Relaxed structures from a DFT study of P on Ga's site in ZnInGaO4 (R3m); ordered model

They can include metastable forms, forms that only their symmetry keeps from distorting, and reference structures, such as a clean host or a free molecule. Many lattices were held, and may come from another functional.

A supercell with the defect (8 Ga, 9 In, 36 O, 1 P and 9 Zn atoms, charge +2), relaxed in r2SCAN:
63
Lattice="-4.9757 -8.6182 0 -9.9514 0 0 3.3171 -3.8303 -8.603" pbc="T T T"
Zn -4.974 -12.442 -8.599
Zn -6.621 -9.567 -8.6
Zn -8.288 -6.704 -8.599
Zn -6.635 -3.83 -8.595
O -8.292 -10.532 -8.06
O 1.659 -4.787 -8.052
O -4.932 -10.508 -7.987
O -1.698 -10.508 -8.003
O -6.591 -7.633 -7.986
O -0.044 -7.637 -8.005
O -4.974 -4.833 -8.003
O -1.661 -4.837 -8.004
O -3.315 -7.659 -7.847
Ga -11.573 -10.525 -6.077
Ga -8.293 -10.534 -6.075
Ga -5.016 -10.529 -6.058
O -9.933 -9.587 -6.088
O -6.655 -9.589 -6.082
O -3.319 -9.266 -6.06
Ga -9.944 -7.696 -6.069
Ga -6.649 -7.699 -6.058
O -4.708 -6.861 -6.061
O -1.926 -6.859 -6.062
O -8.298 -6.715 -6.094
Ga -8.299 -4.792 -6.084
Ga -4.95 -4.761 -6.077
Ga -1.685 -4.764 -6.069
O -6.632 -3.83 -6.092
O -3.317 -3.809 -6.087
O -0.012 -3.831 -6.094
P -3.317 -7.661 -6.029
O -3.316 -7.66 -4.283
O -9.991 -7.636 -4.15
O -4.976 -4.835 -4.163
O -1.656 -4.835 -4.151
O -6.675 -1.893 -4.163
O -6.603 -7.64 -4.142
O -8.302 -4.794 -4.132
O -3.317 -1.916 -4.105
O 0.034 -1.9 -4.142
In -9.954 -9.573 -3.059
In -8.295 -6.695 -3.053
In -9.945 -3.838 -3.053
In -6.642 -3.835 -3.101
In -3.316 -3.835 -3.06
In -13.268 -9.584 -3.03
In -6.634 -9.576 -3.029
In -11.601 -6.698 -3.014
In -4.982 -6.699 -3.03
O -11.625 -8.617 -1.996
O -8.301 -8.599 -1.985
O -4.948 -8.603 -1.989
O -3.323 -5.76 -1.996
O -9.941 -5.74 -1.968
O -6.633 -5.722 -1.981
O -8.271 -2.884 -1.981
O -5.003 -2.889 -2.005
O -1.645 -2.89 -1.985
Zn -6.638 -5.719 -0.033
Zn -3.319 -5.74 -0.006
Zn -8.272 -2.888 -0.033
Zn -4.996 -2.883 -0.048
Zn -6.632 -0.002 -0.006

A supercell with the defect (24 Ga, 25 In, 100 O, 1 P and 25 Zn atoms, charge +2), relaxed in r2SCAN:
175
Lattice="-8.2929 -4.7879 8.603 0 9.5758 8.603 -8.2929 4.7879 -8.603" pbc="T T T"
Ga -9.949 3.832 -6.078
Ga -6.636 3.832 -6.078
O -8.292 4.788 -6.066
Ga -8.292 6.701 -6.078
O -9.956 3.827 -4.113
O -6.628 3.827 -4.113
O -8.292 6.71 -4.113
In -8.292 4.788 -3.083
In -13.272 1.913 -3.044
In -9.954 1.917 -3.045
In -6.63 1.917 -3.045
In -3.313 1.913 -3.044
In -11.61 4.784 -3.045
In -4.975 4.784 -3.045
In -9.948 7.663 -3.045
In -6.637 7.663 -3.045
In -8.292 10.538 -3.044
O -11.604 2.876 -1.962
O -8.292 2.891 -1.966
O -4.981 2.876 -1.962
O -9.936 5.737 -1.966
O -6.649 5.737 -1.966
O -8.292 8.612 -1.962
Zn -9.951 0.003 -0.005
Zn -6.634 0.003 -0.005
Zn -11.614 2.87 0.001
Zn -8.292 2.899 -0.026
Zn -4.97 2.87 0.001
Zn -9.928 5.733 -0.026
Zn -6.656 5.733 -0.026
Zn -3.319 5.745 -0.005
Zn -8.292 8.624 0.001
Zn -4.977 8.617 -0.005
O -13.264 1.918 0.558
O -9.908 1.949 0.613
O -6.676 1.949 0.613
O -3.32 1.918 0.558
O -11.559 4.808 0.613
O -5.026 4.808 0.613
O -9.943 7.608 0.613
O -6.642 7.608 0.613
O -8.292 10.53 0.558
O -8.292 4.788 0.759
Ga -11.613 -0.96 2.527
Ga -8.292 -0.959 2.524
Ga -4.971 -0.96 2.527
O -13.272 -0.005 2.52
O -9.951 0.01 2.51
O -6.633 0.009 2.51
O -3.312 -0.005 2.52
Ga -13.301 1.897 2.53
Ga -10.001 1.916 2.538
Ga -6.583 1.916 2.538
Ga -3.284 1.897 2.53
O -14.933 2.872 2.52
O -11.644 2.853 2.524
O -4.941 2.853 2.524
O -1.651 2.872 2.52
O -8.292 3.185 2.544
Ga -11.634 4.744 2.538
Ga -4.951 4.744 2.538
Ga -14.931 4.786 2.527
Ga -1.654 4.786 2.527
O -9.68 5.59 2.544
O -6.904 5.59 2.544
O -13.26 5.741 2.51
O -3.324 5.741 2.51
Ga -13.27 7.662 2.524
Ga -9.925 7.705 2.538
Ga -6.66 7.704 2.538
Ga -3.315 7.662 2.524
O -11.601 8.614 2.51
O -4.983 8.614 2.51
O -8.292 8.659 2.524
Ga -11.61 10.538 2.527
Ga -4.975 10.538 2.527
Ga -8.292 10.572 2.53
O -9.953 11.498 2.52
O -6.631 11.498 2.52
P -8.292 4.788 2.583
O -8.292 4.788 4.317
O -9.914 1.938 4.449
O -6.671 1.939 4.449
O -11.571 4.809 4.449
O -5.014 4.809 4.449
O -9.949 7.617 4.449
O -6.635 7.617 4.449
O -11.609 -0.955 4.484
O -8.292 -0.955 4.475
O -4.976 -0.955 4.484
O -13.271 1.914 4.494
O -3.313 1.914 4.494
O -14.925 4.788 4.484
O -1.66 4.788 4.484
O -13.266 7.66 4.475
O -3.319 7.66 4.475
O -11.608 10.532 4.484
O -8.292 10.537 4.494
O -4.977 10.532 4.484
In -8.292 -2.878 5.548
In -14.931 8.621 5.548
In -1.653 8.621 5.548
In -9.948 -0.012 5.554
In -6.637 -0.011 5.554
In -11.612 2.871 5.552
In -8.292 2.859 5.58
In -4.972 2.871 5.552
In -13.277 5.754 5.554
In -9.963 5.753 5.58
In -6.622 5.753 5.58
In -3.308 5.754 5.554
In -11.621 8.622 5.554
In -8.292 8.622 5.552
In -4.964 8.622 5.554
O -9.949 -1.917 6.616
O -6.635 -1.918 6.616
O -11.6 0.965 6.617
O -8.292 0.953 6.614
O -4.985 0.965 6.617
O -13.258 3.835 6.617
O -9.932 3.841 6.591
O -6.652 3.841 6.591
O -3.327 3.835 6.617
O -14.928 6.706 6.616
O -11.613 6.706 6.614
O -8.292 6.682 6.591
O -4.971 6.706 6.614
O -1.657 6.706 6.616
O -13.271 9.576 6.616
O -9.95 9.565 6.617
O -6.635 9.565 6.617
O -3.313 9.576 6.616
Zn -9.946 -1.921 8.587
Zn -6.639 -1.921 8.587
Zn -8.292 0.946 8.598
Zn -4.973 0.957 8.598
Zn -9.951 3.83 8.597
Zn -6.633 3.83 8.597
Zn -3.314 3.829 8.598
Zn -14.93 6.711 8.587
Zn -11.62 6.71 8.598
Zn -8.292 6.704 8.597
Zn -4.965 6.709 8.598
Zn -1.655 6.711 8.587
Zn -13.276 9.575 8.587
Zn -3.309 9.575 8.587
O -8.292 2.869 9.14
O -9.955 5.748 9.14
O -6.63 5.748 9.14
O -8.292 -2.877 9.161
O -9.962 -0.005 9.158
O -6.622 -0.005 9.158
O -11.616 2.869 9.151
O -4.969 2.869 9.151
O -13.278 5.739 9.158
O -3.306 5.739 9.158
O -14.931 8.621 9.161
O -11.608 8.631 9.158
O -8.292 8.626 9.151
O -4.976 8.631 9.158
O -1.654 8.621 9.161
O -8.292 0.956 11.103
Ga -8.292 2.873 11.122
O -9.952 3.83 11.096
O -6.632 3.83 11.096
Ga -9.951 5.746 11.122
Ga -6.633 5.746 11.123
O -11.611 6.704 11.103
O -8.292 6.705 11.096
O -4.973 6.704 11.103
O -8.292 2.871 13.075
O -9.953 5.747 13.075
O -6.632 5.747 13.075
O -8.292 4.788 15.214
Zn -8.292 4.788 17.184

A supercell with the defect (8 Ga, 9 In, 36 O, 1 P and 9 Zn atoms, charge +2), relaxed in HSE06:
63
Lattice="-4.9688 -8.6062 0 -9.9376 0 0 3.3125 -3.825 -8.6122" pbc="T T T"
O -8.279 -10.516 -8.063
O 1.659 -4.779 -8.052
O -4.928 -10.493 -7.986
O -1.689 -10.494 -7.998
O -6.583 -7.626 -7.986
O -0.039 -7.63 -8.002
O -4.964 -4.82 -7.998
O -1.659 -4.823 -8.002
O -3.31 -7.648 -7.836
Ga -11.548 -10.512 -6.075
Ga -8.28 -10.518 -6.077
Ga -5.014 -10.515 -6.063
O -9.913 -9.576 -6.084
O -6.649 -9.577 -6.078
O -3.312 -9.252 -6.064
Ga -9.923 -7.69 -6.071
Ga -6.644 -7.692 -6.063
O -4.7 -6.85 -6.064
O -1.922 -6.848 -6.067
O -8.285 -6.703 -6.093
Ga -8.284 -4.784 -6.085
Ga -4.94 -4.745 -6.075
Ga -1.683 -4.748 -6.071
O -6.621 -3.823 -6.09
O -3.311 -3.798 -6.084
O -0.008 -3.825 -6.093
P -3.311 -7.649 -6.04
O -3.31 -7.649 -4.299
O -9.972 -7.626 -4.156
O -4.969 -4.823 -4.164
O -1.653 -4.823 -4.157
O -6.661 -1.892 -4.164
O -6.593 -7.627 -4.149
O -8.285 -4.784 -4.13
O -3.312 -1.912 -4.103
O 0.036 -1.897 -4.149
In -9.937 -9.559 -3.065
In -8.281 -6.683 -3.062
In -9.928 -3.83 -3.061
In -6.63 -3.828 -3.099
In -3.309 -3.827 -3.066
In -13.247 -9.57 -3.046
In -6.623 -9.561 -3.041
In -11.582 -6.687 -3.035
In -4.973 -6.688 -3.046
O -11.609 -8.601 -2.016
O -8.286 -8.584 -2
O -4.938 -8.588 -2.008
O -3.315 -5.753 -2.016
O -9.927 -5.732 -1.988
O -6.619 -5.715 -1.989
O -8.259 -2.875 -1.989
O -4.993 -2.883 -2.01
O -1.639 -2.884 -2
Zn -11.592 -8.606 -0.017
Zn -8.277 -8.6 -0.002
Zn -4.968 -8.604 0.001
Zn -9.926 -5.73 -0.009
Zn -6.626 -5.717 -0.03
Zn -3.312 -5.734 -0.016
Zn -11.587 -2.867 -0.002
Zn -8.265 -2.878 -0.029
Zn -4.984 -2.876 -0.041

A supercell with the defect (8 Ga, 9 In, 36 O, 1 P and 9 Zn atoms, charge +2), relaxed in PBEsol:
63
Lattice="-4.9748 -8.6167 0 -9.9497 0 0 3.3166 -3.8296 -8.5971" pbc="T T T"
Zn -4.972 -12.439 -8.594
Zn -8.285 -6.701 -8.594
Zn -6.632 -3.828 -8.589
O -8.289 -10.528 -8.058
O -4.931 -10.506 -7.986
O -1.693 -10.506 -7.998
O -6.59 -7.632 -7.986
O -0.041 -7.636 -8.002
O -4.971 -4.829 -7.998
O -1.66 -4.832 -8.002
O 1.661 -4.785 -8.05
O -3.314 -7.657 -7.844
Ga -11.567 -10.524 -6.07
Ga -8.289 -10.531 -6.071
Ga -5.014 -10.527 -6.056
O -9.927 -9.585 -6.084
O -6.653 -9.587 -6.08
O -3.317 -9.276 -6.058
Ga -9.938 -7.695 -6.065
Ga -6.648 -7.697 -6.056
O -4.717 -6.852 -6.058
O -1.913 -6.851 -6.061
O -8.295 -6.712 -6.093
Ga -8.295 -4.79 -6.08
Ga -4.947 -4.756 -6.07
Ga -1.683 -4.76 -6.065
O -6.629 -3.828 -6.089
O -3.314 -3.806 -6.083
O -0.009 -3.829 -6.094
P -3.315 -7.659 -6.03
O -3.314 -7.658 -4.28
O -4.973 -4.831 -4.156
O -6.67 -1.892 -4.156
O -9.985 -7.634 -4.146
O -6.601 -7.638 -4.138
O -8.298 -4.791 -4.127
O -1.654 -4.831 -4.146
O -3.315 -1.914 -4.099
O 0.035 -1.899 -4.139
In -9.95 -9.57 -3.055
In -8.292 -6.692 -3.05
In -9.941 -3.835 -3.05
In -6.638 -3.833 -3.095
In -3.313 -3.832 -3.055
In -13.264 -9.581 -3.029
In -6.631 -9.573 -3.027
In -11.597 -6.696 -3.014
In -4.979 -6.697 -3.028
O -11.621 -8.613 -1.994
O -8.297 -8.596 -1.982
O -4.945 -8.6 -1.986
O -3.32 -5.758 -1.994
O -9.938 -5.738 -1.968
O -6.629 -5.721 -1.979
O -8.268 -2.881 -1.978
O -5 -2.887 -2
O -1.643 -2.888 -1.982
Zn -11.605 -8.617 -0.007
Zn -9.936 -5.735 0
Zn -6.634 -5.72 -0.032
Zn -3.317 -5.739 -0.007
Zn -8.272 -2.883 -0.032
Zn -4.992 -2.881 -0.046
